Relaxed structures: Fe2Pt2Ni5

Films of Fe2Pt2Ni5 were cut with (001) or (100) faces. Each has the bulk's composition, and bare surfaces. Indices refer to the conventional cell of the ordered crystal (C2/m). The in-plane lattice was held at the bulk's, and all atoms relaxed.

Fe2Pt2Ni5 (C2/m), spin-polarized, relaxed in r2SCAN:
{"group": "C2/m", "cell": {"a": 13.192, "b": 2.618, "c": 6.913, "beta": 113.87}, "sites": [["Fe", "4i", 0.0134, 0.5, 0.3273], ["Ni", "2a", 0, 0, 0], ["Ni", "4i", 0.1423, 0, 0.6636], ["Ni", "4i", 0.1647, 0.5, 0.984], ["Pt", "4i", 0.1824, 0, 0.3162]]}

The (001) surface of Fe2Pt2Ni5 (C2/m), 12.5 Å film, spin-polarized, relaxed in r2SCAN:
18
Lattice="2.6183 0 0 -1.3092 6.5963 0 0 0 23.523" pbc="T T F"
Fe 1.309 1.963 6.587
Pt 0 4.242 6.556
Ni 1.309 6.483 6.598
Ni 1.309 0.506 8.54
Ni 0 2.73 8.588
Ni 1.309 4.922 8.681
Pt 0 1.244 10.621
Fe 1.309 3.494 10.7
Ni 0 5.568 10.678
Ni 0 2.671 12.845
Fe 1.309 4.745 12.823
Pt 1.309 0.399 12.902
Ni 1.309 3.317 14.842
Ni 0 5.509 14.935
Ni 0 1.136 14.983
Ni 1.309 1.755 16.925
Fe 1.309 6.275 16.936
Pt 0 3.996 16.967

The (100) surface of Fe2Pt2Ni5 (C2/m), 12.0 Å film, spin-polarized, relaxed in r2SCAN:
18
Lattice="2.6183 0 0 0 6.9132 0 0 0 23.4062" pbc="T T F"
Pt 1.309 3.032 6.505
Ni 0 5.236 6.82
Ni 1.309 0.44 6.933
Fe 0 2.011 8.486
Ni 1.309 4.246 8.701
Fe 0 6.537 8.855
Ni 1.309 1.214 10.441
Ni 0 3.284 10.662
Pt 1.309 5.49 10.871
Pt 0 0.362 12.535
Ni 1.309 2.568 12.744
Ni 0 4.638 12.965
Fe 1.309 6.228 14.551
Ni 0 1.607 14.705
Fe 1.309 3.841 14.92
Ni 0 5.413 16.473
Ni 1.309 0.617 16.586
Pt 0 2.82 16.901

The (100) surface of Fe2Pt2Ni5 (C2/m), 12.0 Å film, spin-polarized, relaxed in PBEsol:
18
Lattice="2.598 0 0 0 6.8194 0 0 0 23.4062" pbc="T T F"
Pt 1.299 3.002 6.521
Ni 0 5.191 6.841
Ni 1.299 0.459 7.003
Fe 0 2.022 8.505
Ni 1.299 4.176 8.725
Fe 0 6.397 8.871
Ni 1.299 1.147 10.392
Ni 0 3.208 10.679
Pt 1.299 5.398 10.896
Pt 0 0.375 12.51
Ni 1.299 2.565 12.727
Ni 0 4.626 13.015
Fe 1.299 6.195 14.535
Ni 0 1.597 14.681
Fe 1.299 3.751 14.902
Ni 0 5.314 16.403
Ni 1.299 0.582 16.565
Pt 0 2.771 16.885
